Crystal record: MgCd2STe2 (I-4m2)

The starting structure is that of CdTe (F-43m), with 1/3 of the Te replaced by S and 1/3 of the Cd replaced by Mg in one ordered arrangement.

How was it computed?
The DFT code relaxed the cell in PBE, with the DFT code's soft PAW datasets, plane waves to 420 eV, Gaussian smearing of 0.02 eV. That geometry also served for the hybrid HSE06. A copy was also relaxed with the machine-learned potential PET-MAD-S 1.6+D3(BJ).

Computing times, on virtual CPUs of a shared Intel Xeon (Granite Rapids) server
Method | k-points | One run
PBE | 6×6×6 | 1.7 min on 1 CPU
r2SCAN | 6×6×6 | 1.8 min on 1 CPU
HSE06 | 3×3×3 | 2.6 min on 1 CPU
PET-MAD-S 1.6+D3(BJ) | n/a | under 1 s on 1 CPU
One run is the wall time to compute the 6-atom cell from scratch, at fixed geometry with those k-points, plus any analysis of its bands, orbitals and charges, which differs between methods.

Spin-orbit coupling is left out of the properties listed below, though the crystal holds Te. The formation energy's elemental references include the S8 molecule.

What does the calculation predict?
Band gap (eV): PBE gives 1.07, HSE06 gives 1.92
Formation energy (eV/atom): PBE gives −0.638, PET-MAD-S 1.6+D3(BJ) gives −0.796
Volume per atom (Å³): PBE gives 31.98, PET-MAD-S 1.6+D3(BJ) gives 30.60
Bulk modulus (GPa): PBE gives 39, PET-MAD-S 1.6+D3(BJ) gives 45

In PBE the gap is direct; the valence edge is mainly Te p.

What is known of its stability?
At 0 K, PBE finds no imaginary vibration at the zone centre.

Where are the atoms?
The crystal is tetragonal (I-4m2). Its primitive cell in JSON:
{"lattice_angstrom": [[-4.4984, 0.0, 0.0], [0.0, -4.4984, 0.0], [-2.2492, -2.2492, 9.4811]], "species": ["Mg", "S", "Cd", "Cd", "Te", "Te"], "fractional": [[0.0, 0.0, 0.0], [0.25, 0.75, 0.5], [0.6788, 0.6788, 0.6424], [0.3212, 0.3212, 0.3576], [0.9124, 0.4124, 0.1751], [0.5876, 0.0876, 0.8249]]}